Relaxed structures: Sr4PbTe5

In Sr4PbTe5, a fraction x of the Sr atoms was replaced by Ba. Every composition used one cell of 20 atoms with 8 of these sites, and the atoms and the lattice relaxed.

Sr4PbTe5 (I4/mmm), relaxed in HSE06 (VASP):
{"group": "I4/mmm", "cell": {"a": 4.709, "c": 33.377}, "sites": [["Pb", "2a", 0, 0, 0], ["Sr", "4e", 0, 0, 0.1998], ["Sr", "4e", 0, 0, 0.4009], ["Te", "2b", 0, 0, 0.5], ["Te", "4e", 0, 0, 0.0988], ["Te", "4e", 0, 0, 0.3002]]}

BaSr7Pb2Te10 (Amm2), relaxed in PBEsol (GPAW):
{"group": "Amm2", "cell": {"a": 6.611, "b": 6.611, "c": 33.149}, "sites": [["Ba", "2a", 0, 0, 0.1996], ["Pb", "2a", 0, 0, 0.9992], ["Pb", "2b", 0.5, 0, 0.4999], ["Sr", "2a", 0, 0, 0.4018], ["Sr", "2a", 0, 0, 0.5989], ["Sr", "2a", 0, 0, 0.8007], ["Sr", "2b", 0.5, 0, 0.0986], ["Sr", "2b", 0.5, 0, 0.301], ["Sr", "2b", 0.5, 0, 0.6998], ["Sr", "2b", 0.5, 0, 0.9005], ["Te", "2a", 0, 0, 0.0961], ["Te", "2a", 0, 0, 0.3027], ["Te", "2a", 0, 0, 0.5003], ["Te", "2a", 0, 0, 0.6999], ["Te", "2a", 0, 0, 0.9006], ["Te", "2b", 0.5, 0, 0.1999], ["Te", "2b", 0.5, 0, 0.4017], ["Te", "2b", 0.5, 0, 0.5991], ["Te", "2b", 0.5, 0, 0.7999], ["Te", "2b", 0.5, 0, 0.9996]]}

BaSr7Pb2Te10 (Amm2), relaxed in r2SCAN (VASP):
{"group": "Amm2", "cell": {"a": 6.711, "b": 6.711, "c": 33.646}, "sites": [["Ba", "2a", 0, 0, 0.1997], ["Pb", "2a", 0, 0, 0.9994], ["Pb", "2b", 0.5, 0, 0.4998], ["Sr", "2a", 0, 0, 0.4017], ["Sr", "2a", 0, 0, 0.5987], ["Sr", "2a", 0, 0, 0.8008], ["Sr", "2b", 0.5, 0, 0.0985], ["Sr", "2b", 0.5, 0, 0.301], ["Sr", "2b", 0.5, 0, 0.6998], ["Sr", "2b", 0.5, 0, 0.9007], ["Te", "2a", 0, 0, 0.0962], ["Te", "2a", 0, 0, 0.3027], ["Te", "2a", 0, 0, 0.5002], ["Te", "2a", 0, 0, 0.6998], ["Te", "2a", 0, 0, 0.9006], ["Te", "2b", 0.5, 0, 0.1999], ["Te", "2b", 0.5, 0, 0.4016], ["Te", "2b", 0.5, 0, 0.5992], ["Te", "2b", 0.5, 0, 0.8], ["Te", "2b", 0.5, 0, 0.9996]]}

Ba2Sr2PbTe5 (Amm2), relaxed in PBEsol (GPAW):
{"group": "Amm2", "cell": {"a": 6.728, "b": 6.728, "c": 33.668}, "sites": [["Ba", "2a", 0, 0, 0.5987], ["Ba", "2b", 0.5, 0, 0.0993], ["Ba", "2b", 0.5, 0, 0.3011], ["Ba", "2b", 0.5, 0, 0.9002], ["Pb", "2a", 0, 0, 0.9992], ["Pb", "2b", 0.5, 0, 0.4998], ["Sr", "2a", 0, 0, 0.2005], ["Sr", "2a", 0, 0, 0.4002], ["Sr", "2a", 0, 0, 0.8], ["Sr", "2b", 0.5, 0, 0.6995], ["Te", "2a", 0, 0, 0.099], ["Te", "2a", 0, 0, 0.3007], ["Te", "2a", 0, 0, 0.4973], ["Te", "2a", 0, 0, 0.702], ["Te", "2a", 0, 0, 0.9007], ["Te", "2b", 0.5, 0, 0.2004], ["Te", "2b", 0.5, 0, 0.4043], ["Te", "2b", 0.5, 0, 0.5998], ["Te", "2b", 0.5, 0, 0.7976], ["Te", "2b", 0.5, 0, 0.9996]]}

Ba2Sr2PbTe5 (Amm2), relaxed in r2SCAN (VASP):
{"group": "Amm2", "cell": {"a": 6.829, "b": 6.829, "c": 34.174}, "sites": [["Ba", "2a", 0, 0, 0.4013], ["Ba", "2b", 0.5, 0, 0.0997], ["Ba", "2b", 0.5, 0, 0.6992], ["Ba", "2b", 0.5, 0, 0.9007], ["Pb", "2a", 0, 0, 0.0009], ["Pb", "2b", 0.5, 0, 0.5008], ["Sr", "2a", 0, 0, 0.2], ["Sr", "2a", 0, 0, 0.5995], ["Sr", "2a", 0, 0, 0.7995], ["Sr", "2b", 0.5, 0, 0.3004], ["Te", "2a", 0, 0, 0.0994], ["Te", "2a", 0, 0, 0.2979], ["Te", "2a", 0, 0, 0.5027], ["Te", "2a", 0, 0, 0.6991], ["Te", "2a", 0, 0, 0.9008], ["Te", "2b", 0.5, 0, 0.0004], ["Te", "2b", 0.5, 0, 0.2022], ["Te", "2b", 0.5, 0, 0.4], ["Te", "2b", 0.5, 0, 0.5959], ["Te", "2b", 0.5, 0, 0.7997]]}

Ba7SrPb2Te10 (Amm2), unstable to distortion according to a learned potential, relaxed in PBEsol (GPAW):
{"group": "Amm2", "cell": {"a": 6.83, "b": 6.83, "c": 34.17}, "sites": [["Ba", "2a", 0, 0, 0.4009], ["Ba", "2a", 0, 0, 0.5984], ["Ba", "2a", 0, 0, 0.8006], ["Ba", "2b", 0.5, 0, 0.0988], ["Ba", "2b", 0.5, 0, 0.3004], ["Ba", "2b", 0.5, 0, 0.6986], ["Ba", "2b", 0.5, 0, 0.9021], ["Pb", "2a", 0, 0, 0.0002], ["Pb", "2b", 0.5, 0, 0.5001], ["Sr", "2a", 0, 0, 0.199], ["Te", "2a", 0, 0, 0.0998], ["Te", "2a", 0, 0, 0.2974], ["Te", "2a", 0, 0, 0.4996], ["Te", "2a", 0, 0, 0.6999], ["Te", "2a", 0, 0, 0.9044], ["Te", "2b", 0.5, 0, 0.0003], ["Te", "2b", 0.5, 0, 0.1999], ["Te", "2b", 0.5, 0, 0.403], ["Te", "2b", 0.5, 0, 0.5959], ["Te", "2b", 0.5, 0, 0.8004]]}

Ba7SrPb2Te10 (Amm2), unstable to distortion according to a learned potential, relaxed in r2SCAN (VASP):
{"group": "Amm2", "cell": {"a": 6.934, "b": 6.934, "c": 34.686}, "sites": [["Ba", "2a", 0, 0, 0.4012], ["Ba", "2a", 0, 0, 0.5983], ["Ba", "2a", 0, 0, 0.8004], ["Ba", "2b", 0.5, 0, 0.0987], ["Ba", "2b", 0.5, 0, 0.3003], ["Ba", "2b", 0.5, 0, 0.6987], ["Ba", "2b", 0.5, 0, 0.9022], ["Pb", "2a", 0, 0, 0.9996], ["Pb", "2b", 0.5, 0, 0.5004], ["Sr", "2a", 0, 0, 0.199], ["Te", "2a", 0, 0, 0.1001], ["Te", "2a", 0, 0, 0.2976], ["Te", "2a", 0, 0, 0.4997], ["Te", "2a", 0, 0, 0.6998], ["Te", "2a", 0, 0, 0.9044], ["Te", "2b", 0.5, 0, 0.0003], ["Te", "2b", 0.5, 0, 0.1997], ["Te", "2b", 0.5, 0, 0.4029], ["Te", "2b", 0.5, 0, 0.5959], ["Te", "2b", 0.5, 0, 0.8006]]}

Ba4PbTe5 (I4/mmm), relaxed in PBEsol (GPAW):
{"group": "I4/mmm", "cell": {"a": 4.853, "c": 34.33}, "sites": [["Ba", "4e", 0, 0, 0.1988], ["Ba", "4e", 0, 0, 0.402], ["Pb", "2a", 0, 0, 0], ["Te", "2b", 0, 0, 0.5], ["Te", "4e", 0, 0, 0.0964], ["Te", "4e", 0, 0, 0.3002]]}

Ba4PbTe5 (I4/mmm), relaxed in r2SCAN (VASP):
{"group": "I4/mmm", "cell": {"a": 4.926, "c": 34.847}, "sites": [["Ba", "4e", 0, 0, 0.1989], ["Ba", "4e", 0, 0, 0.4022], ["Pb", "2a", 0, 0, 0], ["Te", "2b", 0, 0, 0.5], ["Te", "4e", 0, 0, 0.0964], ["Te", "4e", 0, 0, 0.3003]]}
